Relaxed structures: Zr2TiSiO8

In Zr2TiSiO8, a fraction x of the Zr atoms was replaced by Hf. Every composition used one cell of 12 atoms with 2 of these sites, and the atoms and the lattice relaxed.

HfZrTiSiO8 (I-4m2), relaxed in PBE (VASP):
{"group": "I-4m2", "cell": {"a": 6.744, "c": 6.214}, "sites": [["Hf", "2a", 0, 0, 0], ["O", "8i", 0, 0.1824, 0.6768], ["O", "8i", 0, 0.3059, 0.0509], ["Si", "2b", 0, 0, 0.5], ["Ti", "2c", 0, 0.5, 0.25], ["Zr", "2d", 0, 0.5, 0.75]]}

Hf2TiSiO8 (I-4m2), relaxed in PBE (VASP):
{"group": "I-4m2", "cell": {"a": 6.714, "c": 6.203}, "sites": [["Hf", "2a", 0, 0, 0], ["Hf", "2d", 0, 0.5, 0.75], ["O", "8i", 0, 0.1837, 0.6766], ["O", "8i", 0, 0.3068, 0.0488], ["Si", "2b", 0, 0, 0.5], ["Ti", "2c", 0, 0.5, 0.25]]}
